Relaxed structures: BaSrTl4S4

In BaSrTl4S4, every S atom was replaced by O, Se or Te. Each began in the structure of BaSrTl4S4, and the atoms and the lattice relaxed within its symmetry.

BaSrTl4S4 (P2/m), relaxed in LDA (SIESTA):
{"group": "P2/m", "cell": {"a": 7.405, "b": 4.268, "c": 9.266, "beta": 105.47}, "sites": [["Ba", "1e", 0.5, 0.5, 0], ["S", "2m", 0.3906, 0, 0.1998], ["S", "2n", 0.0937, 0.5, 0.8092], ["Sr", "1a", 0, 0, 0], ["Tl", "2m", 0.2077, 0, 0.6317], ["Tl", "2n", 0.2894, 0.5, 0.3756]]}

BaSrTl4O4 (P2/m), relaxed in r2SCAN+rVV10 (our DFT code):
{"group": "P2/m", "cell": {"a": 6.392, "b": 3.661, "c": 9.371, "beta": 103.09}, "sites": [["Ba", "1e", 0.5, 0.5, 0], ["O", "2m", 0.3754, 0, 0.1676], ["O", "2n", 0.1031, 0.5, 0.841], ["Sr", "1a", 0, 0, 0], ["Tl", "2m", 0.2184, 0, 0.6725], ["Tl", "2n", 0.2715, 0.5, 0.3269]]}

BaSrTl4O4 (P2/m), relaxed in rVV10 (our DFT code):
{"group": "P2/m", "cell": {"a": 6.51, "b": 3.74, "c": 9.393, "beta": 103.32}, "sites": [["Ba", "1e", 0.5, 0.5, 0], ["O", "2m", 0.3766, 0, 0.1669], ["O", "2n", 0.1035, 0.5, 0.8416], ["Sr", "1a", 0, 0, 0], ["Tl", "2m", 0.2187, 0, 0.6703], ["Tl", "2n", 0.2722, 0.5, 0.3294]]}

BaSrTl4Se4 (P2/m), relaxed in rVV10 (our DFT code):
{"group": "P2/m", "cell": {"a": 7.879, "b": 4.546, "c": 9.746, "beta": 105.62}, "sites": [["Ba", "1e", 0.5, 0.5, 0], ["Se", "2m", 0.3919, 0, 0.2015], ["Se", "2n", 0.0936, 0.5, 0.8068], ["Sr", "1a", 0, 0, 0], ["Tl", "2m", 0.2076, 0, 0.6296], ["Tl", "2n", 0.2905, 0.5, 0.3782]]}

BaSrTl4Te4 (P2/m), relaxed in rVV10 (our DFT code):
{"group": "P2/m", "cell": {"a": 8.387, "b": 4.843, "c": 9.899, "beta": 106.38}, "sites": [["Ba", "1e", 0.5, 0.5, 0], ["Sr", "1a", 0, 0, 0], ["Te", "2m", 0.396, 0, 0.213], ["Te", "2n", 0.0897, 0.5, 0.7944], ["Tl", "2m", 0.2031, 0, 0.6143], ["Tl", "2n", 0.2967, 0.5, 0.3952]]}

BaSrTl4Te4 (P2/m), relaxed in LDA (SIESTA):
{"group": "P2/m", "cell": {"a": 8.15, "b": 4.706, "c": 9.477, "beta": 106.64}, "sites": [["Ba", "1e", 0.5, 0.5, 0], ["Sr", "1a", 0, 0, 0], ["Te", "2m", 0.3972, 0, 0.2179], ["Te", "2n", 0.0876, 0.5, 0.7894], ["Tl", "2m", 0.2009, 0, 0.6073], ["Tl", "2n", 0.2993, 0.5, 0.4028]]}

BaSrTl4Se4 (P2/m), held on the lattice of BaSrTl4S4, relaxed in r2SCAN+rVV10 (our DFT code):
{"group": "P2/m", "cell": {"a": 7.472, "b": 4.302, "c": 9.637, "beta": 105.05}, "sites": [["Ba", "1e", 0.5, 0.5, 0], ["Se", "2m", 0.3934, 0, 0.2068], ["Se", "2n", 0.0916, 0.5, 0.8031], ["Sr", "1a", 0, 0, 0], ["Tl", "2m", 0.2051, 0, 0.6246], ["Tl", "2n", 0.2921, 0.5, 0.3845]]}

BaSrTl4Se4 (P2/m), held on the lattice of BaSrTl4S4, relaxed in rVV10 (our DFT code):
{"group": "P2/m", "cell": {"a": 7.574, "b": 4.366, "c": 9.689, "beta": 105.13}, "sites": [["Ba", "1e", 0.5, 0.5, 0], ["Se", "2m", 0.3926, 0, 0.2048], ["Se", "2n", 0.0923, 0.5, 0.8048], ["Sr", "1a", 0, 0, 0], ["Tl", "2m", 0.2058, 0, 0.6253], ["Tl", "2n", 0.2919, 0.5, 0.3842]]}
